Relaxed structures: Bi4SeTe5

A uniaxial stress strained a sheet of Bi4SeTe5 along a shortest lattice vector. Positive strain is tensile. The atoms and the rest of the lattice relaxed, so that the only stress is the imposed one.

A sheet of Bi4SeTe5, relaxed in PBE (GPAW):
10
Lattice="4.3776 0 0 0 7.5855 0 0 0 20.5844" pbc="T T F"
Te 2.189 1.263 6.5
Te 0 5.059 6.506
Bi 2.189 6.329 8.242
Bi 0 2.526 8.253
Te 0 0 10.349
Te 2.189 3.796 10.308
Bi 2.189 1.299 12.399
Bi 0 5.012 12.43
Se 0 2.531 13.877
Te 2.189 6.319 14.141

A sheet of Bi4SeTe5, -1% uniaxial strain along a shortest lattice vector, relaxed in PBE (GPAW):
10
Lattice="4.335 0 0 0 7.6065 0 0 0 20.5844" pbc="T T F"
Te 2.167 1.244 6.487
Te 0 5.048 6.493
Bi 0 2.52 8.248
Bi 2.167 6.333 8.235
Te 2.167 3.807 10.308
Te 0 7.605 10.349
Bi 2.167 1.317 12.404
Bi 0 5.042 12.437
Se 0 2.56 13.89
Te 2.167 6.36 14.155

A sheet of Bi4SeTe5, +1% uniaxial strain along a shortest lattice vector, relaxed in PBE (GPAW):
10
Lattice="4.4226 0 0 0 7.5658 0 0 0 20.5844" pbc="T T F"
Te 2.211 1.285 6.515
Te 0 5.07 6.521
Bi 2.211 6.326 8.248
Bi 0 2.533 8.262
Te 0 0 10.349
Te 2.211 3.787 10.308
Bi 2.211 1.281 12.391
Bi 0 4.983 12.424
Se 0 2.501 13.861
Te 2.211 6.28 14.126

A sheet of Bi4SeTe5, +2% uniaxial strain along a shortest lattice vector, relaxed in PBE (GPAW):
10
Lattice="4.4664 0 0 0 7.546 0 0 0 20.5844" pbc="T T F"
Te 2.233 1.305 6.53
Te 0 5.08 6.535
Bi 0 2.54 8.269
Bi 2.233 6.322 8.254
Te 0 0 10.348
Te 2.233 3.778 10.309
Bi 2.233 1.264 12.384
Bi 0 4.955 12.419
Se 0 2.473 13.847
Te 2.233 6.241 14.111

A sheet of Bi4SeTe5, +2% uniaxial strain along a shortest lattice vector, other dimensions held, relaxed in PBE (GPAW):
10
Lattice="4.4664 0 0 0 7.5868 0 0 0 20.5844" pbc="T T F"
Te 2.233 1.301 6.54
Te 0 5.097 6.546
Bi 0 2.547 8.274
Bi 2.233 6.351 8.26
Te 0 0.001 10.349
Te 2.233 3.797 10.308
Bi 2.233 1.278 12.38
Bi 0 4.987 12.413
Se 0 2.497 13.837
Te 2.233 6.284 14.1
